Relaxed structures: BeZnSnGeP4

Shear strain was applied to BeZnSnGeP4 between [001] and [110]. The strain is the decrease of the right angle between them, in hundredths of a radian. Indices refer to the conventional cell of the ordered crystal (I-4). Only the atoms relaxed in the strained cells.

BeZnSnGeP4 (I-4), +0.75% shear strain between [001] and [110], relaxed in PBEsol:
8
Lattice="5.3779 0.0201 -3.8171 5.3779 0.0201 3.8171 -5.3922 -3.8372 0" pbc="T T T"
P 1.331 -3.799 -2.121
Ge 2.682 -1.9 -1.908
P 4.027 -2.103 -0.009
P -1.352 -1.7 0.01
Be 0 -0.003 0
Sn 5.378 0.017 -0.001
Zn 2.682 -1.902 1.909
P 6.72 0.019 2.12

BeZnSnGeP4 (I-4), +1.5% shear strain between [001] and [110], relaxed in PBEsol:
8
Lattice="5.3779 0.0402 -3.8171 5.3779 0.0402 3.8171 -5.4066 -3.8573 0" pbc="T T T"
P 1.318 -3.79 -2.121
Ge 2.675 -1.891 -1.908
P 4.021 -2.086 -0.009
P -1.359 -1.702 0.011
Be 0 -0.006 0
Sn 5.378 0.033 -0.003
Zn 2.674 -1.896 1.91
P 6.719 0.048 2.12

BeZnSnGeP4 (I-4), +2.25% shear strain between [001] and [110], relaxed in PBEsol:
8
Lattice="5.3779 0.0603 -3.8171 5.3779 0.0603 3.8171 -5.421 -3.8774 0" pbc="T T T"
P 1.305 -3.781 -2.121
Ge 2.668 -1.883 -1.908
P 4.014 -2.069 -0.008
P -1.367 -1.705 0.011
Be 0.001 -0.008 0
Sn 5.378 0.05 -0.004
Zn 2.667 -1.89 1.911
P 1.297 -3.801 2.119
